Relaxed structures: In6PBi2Sb3

A uniaxial stress strained In6PBi2Sb3 along [001]. Positive strain is tensile. Indices refer to the conventional cell of the ordered crystal (Cm). On the hexagonal axes of the simpler crystal in which P and Sb aren't told apart, [001] is of the type <10-10>. The atoms and the rest of the lattice relaxed, so that the only stress is the imposed one.

In6PBi2Sb3 (Cm), +1% uniaxial strain along [001], relaxed in r2SCAN:
{"group": "Cm", "cell": {"a": 23.92, "b": 4.59, "c": 8.045, "beta": 109.47}, "sites": [["Bi", "2a", 0.2056, 0.5, 0.0463], ["Bi", "2a", 0.2082, 0, 0.5344], ["In", "2a", 0.0046, 0.5, 0.485], ["In", "2a", 0.0047, 0, 0.0222], ["In", "2a", 0.1538, 0.5, 0.3239], ["In", "2a", 0.165, 0, 0.8261], ["In", "2a", 0.3334, 0.5, 0.1708], ["In", "2a", 0.3386, 0, 0.6687], ["P", "2a", 0.0391, 0.5, 0.206], ["Sb", "2a", 0.0404, 0, 0.7076], ["Sb", "2a", 0.3778, 0.5, 0.8841], ["Sb", "2a", 0.3788, 0, 0.375]]}

In6PBi2Sb3 (Cm), +1% uniaxial strain along [001], relaxed in PBEsol:
{"group": "Cm", "cell": {"a": 23.784, "b": 4.566, "c": 7.994, "beta": 109.49}, "sites": [["Bi", "2a", 0.2913, 0.5, 0.4662], ["Bi", "2a", 0.2947, 0, 0.9537], ["In", "2a", 0.1608, 0.5, 0.3307], ["In", "2a", 0.1667, 0, 0.8291], ["In", "2a", 0.3353, 0.5, 0.1755], ["In", "2a", 0.3467, 0, 0.6761], ["In", "2a", 0.4949, 0.5, 0.9766], ["In", "2a", 0.4951, 0, 0.5149], ["P", "2a", 0.4614, 0, 0.7946], ["Sb", "2a", 0.121, 0.5, 0.6251], ["Sb", "2a", 0.122, 0, 0.1151], ["Sb", "2a", 0.4601, 0.5, 0.2924]]}

In6PBi2Sb3 (Cm), +2% uniaxial strain along [001], relaxed in r2SCAN:
{"group": "Cm", "cell": {"a": 23.871, "b": 4.573, "c": 8.124, "beta": 109.45}, "sites": [["Bi", "2a", 0.2054, 0.5, 0.0464], ["Bi", "2a", 0.2081, 0, 0.5354], ["In", "2a", 0.0047, 0.5, 0.4848], ["In", "2a", 0.0049, 0, 0.0224], ["In", "2a", 0.1541, 0.5, 0.3235], ["In", "2a", 0.165, 0, 0.8255], ["In", "2a", 0.3336, 0.5, 0.17], ["In", "2a", 0.3388, 0, 0.6681], ["P", "2a", 0.0391, 0.5, 0.2067], ["Sb", "2a", 0.0401, 0, 0.7078], ["Sb", "2a", 0.3777, 0.5, 0.8842], ["Sb", "2a", 0.3787, 0, 0.3751]]}

In6PBi2Sb3 (Cm), +2% uniaxial strain along [001], relaxed in PBEsol:
{"group": "Cm", "cell": {"a": 23.732, "b": 4.547, "c": 8.073, "beta": 109.46}, "sites": [["Bi", "2a", 0.2915, 0.5, 0.4649], ["Bi", "2a", 0.2948, 0, 0.9534], ["In", "2a", 0.1606, 0.5, 0.3315], ["In", "2a", 0.1666, 0, 0.8299], ["In", "2a", 0.3354, 0.5, 0.176], ["In", "2a", 0.3464, 0, 0.6767], ["In", "2a", 0.4948, 0.5, 0.9766], ["In", "2a", 0.4949, 0, 0.5152], ["P", "2a", 0.4613, 0, 0.7938], ["Sb", "2a", 0.1211, 0.5, 0.6249], ["Sb", "2a", 0.1221, 0, 0.1152], ["Sb", "2a", 0.4604, 0.5, 0.292]]}

In6PBi2Sb3 (Cm), +3% uniaxial strain along [001], relaxed in r2SCAN:
{"group": "Cm", "cell": {"a": 23.821, "b": 4.558, "c": 8.204, "beta": 109.47}, "sites": [["Bi", "2a", 0.2053, 0.5, 0.0464], ["Bi", "2a", 0.2079, 0, 0.5366], ["In", "2a", 0.005, 0.5, 0.4844], ["In", "2a", 0.0051, 0, 0.0228], ["In", "2a", 0.1544, 0.5, 0.3231], ["In", "2a", 0.1647, 0, 0.825], ["In", "2a", 0.3337, 0.5, 0.1693], ["In", "2a", 0.339, 0, 0.6676], ["P", "2a", 0.0391, 0.5, 0.2073], ["Sb", "2a", 0.0396, 0, 0.7078], ["Sb", "2a", 0.3776, 0.5, 0.8842], ["Sb", "2a", 0.3786, 0, 0.3754]]}

In6PBi2Sb3 (Cm), +3% uniaxial strain along [001], relaxed in PBEsol:
{"group": "Cm", "cell": {"a": 23.682, "b": 4.531, "c": 8.152, "beta": 109.47}, "sites": [["Bi", "2a", 0.2916, 0.5, 0.4636], ["Bi", "2a", 0.2949, 0, 0.9534], ["In", "2a", 0.1605, 0.5, 0.3321], ["In", "2a", 0.1664, 0, 0.8307], ["In", "2a", 0.3356, 0.5, 0.1763], ["In", "2a", 0.346, 0, 0.6771], ["In", "2a", 0.4947, 0.5, 0.9764], ["In", "2a", 0.4947, 0, 0.5156], ["P", "2a", 0.4612, 0, 0.7931], ["Sb", "2a", 0.1212, 0.5, 0.6246], ["Sb", "2a", 0.1223, 0, 0.1153], ["Sb", "2a", 0.4608, 0.5, 0.2919]]}

In6PBi2Sb3 (Cm), +3% uniaxial strain along [001], other dimensions held, relaxed in r2SCAN:
{"group": "Cm", "cell": {"a": 24.026, "b": 4.608, "c": 8.204, "beta": 109.88}, "sites": [["Bi", "2a", 0.2923, 0.5, 0.1216], ["Bi", "2a", 0.2945, 0, 0.6361], ["In", "2a", 0.1613, 0.5, 0.9898], ["In", "2a", 0.1661, 0, 0.5016], ["In", "2a", 0.3351, 0.5, 0.4966], ["In", "2a", 0.3456, 0, 0.0147], ["In", "2a", 0.4951, 0.5, 0.0123], ["In", "2a", 0.4951, 0, 0.4744], ["P", "2a", 0.4608, 0, 0.1287], ["Sb", "2a", 0.1214, 0.5, 0.618], ["Sb", "2a", 0.1225, 0, 0.1286], ["Sb", "2a", 0.4601, 0.5, 0.6275]]}

In6PBi2Sb3 (Cm), +3% uniaxial strain along [001], other dimensions held, relaxed in PBEsol:
{"group": "Cm", "cell": {"a": 23.882, "b": 4.586, "c": 8.152, "beta": 109.83}, "sites": [["Bi", "2a", 0.292, 0.5, 0.1207], ["Bi", "2a", 0.2947, 0, 0.6367], ["In", "2a", 0.1609, 0.5, 0.9892], ["In", "2a", 0.1661, 0, 0.5017], ["In", "2a", 0.3354, 0.5, 0.4961], ["In", "2a", 0.346, 0, 0.0154], ["In", "2a", 0.4948, 0, 0.4738], ["In", "2a", 0.4948, 0.5, 0.0126], ["P", "2a", 0.4612, 0, 0.1289], ["Sb", "2a", 0.1212, 0.5, 0.6175], ["Sb", "2a", 0.1224, 0, 0.1288], ["Sb", "2a", 0.4605, 0.5, 0.6285]]}
